Relaxed structures: SnGeHf2O6

Biaxial strain was applied to a sheet of SnGeHf2O6 in its plane. Positive strain is tensile. Only the atoms relaxed in the strained cells.

A sheet of SnGeHf2O6, +0.5% biaxial strain in its plane, relaxed in r2SCAN (VASP):
10
Lattice="-5.3517 0 0 2.6758 -4.6347 0 0 0 17.3624" pbc="T T F"
Sn 0 0 6.514
O -1.74 -3.014 7.605
O 0.935 -1.62 7.605
O -1.871 0 7.605
Hf 0 -3.09 8.718
Hf -2.676 -1.545 8.718
O 1.803 -3.123 9.772
O -0.873 -1.512 9.772
O -3.606 0 9.772
Ge 0 0 10.731

A sheet of SnGeHf2O6, +0.5% biaxial strain in its plane, relaxed in PBEsol (VASP):
10
Lattice="-5.3583 0 0 2.6791 -4.6404 0 0 0 17.3624" pbc="T T F"
Sn 0 0 6.533
O -1.737 -3.008 7.603
O 0.942 -1.632 7.603
O -1.885 0 7.603
Hf 0 -3.094 8.717
Hf -2.679 -1.547 8.717
O 1.799 -3.116 9.773
O -0.88 -1.524 9.773
O -3.598 0 9.773
Ge 0 0 10.717

A sheet of SnGeHf2O6, +1% biaxial strain in its plane, relaxed in r2SCAN (VASP):
10
Lattice="-5.3783 0 0 2.6892 -4.6577 0 0 0 17.3624" pbc="T T F"
Sn 0 0 6.53
O -1.747 -3.026 7.611
O 0.942 -1.631 7.611
O -1.884 0 7.611
Hf 0 -3.105 8.718
Hf -2.689 -1.553 8.718
O 1.811 -3.137 9.765
O -0.878 -1.52 9.765
O -3.623 0 9.765
Ge 0 0 10.718

A sheet of SnGeHf2O6, +1% biaxial strain in its plane, relaxed in PBEsol (VASP):
10
Lattice="-5.3849 0 0 2.6925 -4.6635 0 0 0 17.3624" pbc="T T F"
Sn 0 0 6.55
O -1.744 -3.02 7.609
O 0.949 -1.643 7.609
O -1.897 0 7.609
Hf 0 -3.109 8.717
Hf -2.692 -1.554 8.717
O 1.807 -3.131 9.766
O -0.885 -1.533 9.766
O -3.615 0 9.766
Ge 0 0 10.703

A sheet of SnGeHf2O6, +1.5% biaxial strain in its plane, relaxed in r2SCAN (VASP):
10
Lattice="-5.4049 0 0 2.7025 -4.6808 0 0 0 17.3624" pbc="T T F"
Sn 0 0 6.548
O -1.754 -3.038 7.617
O 0.948 -1.642 7.617
O -1.897 0 7.617
Hf 0 -3.121 8.718
Hf -2.702 -1.56 8.718
O 1.82 -3.152 9.759
O -0.883 -1.529 9.759
O -3.639 0 9.759
Ge 0 0 10.703

A sheet of SnGeHf2O6, +1.5% biaxial strain in its plane, relaxed in PBEsol (VASP):
10
Lattice="-5.4116 0 0 2.7058 -4.6866 0 0 0 17.3624" pbc="T T F"
Sn 0 0 6.567
O -1.751 -3.032 7.614
O 0.955 -1.654 7.614
O -1.91 0 7.614
Hf 0 -3.124 8.717
Hf -2.706 -1.562 8.717
O 1.816 -3.145 9.76
O -0.89 -1.542 9.76
O -3.631 0 9.76
Ge 0 0 10.689
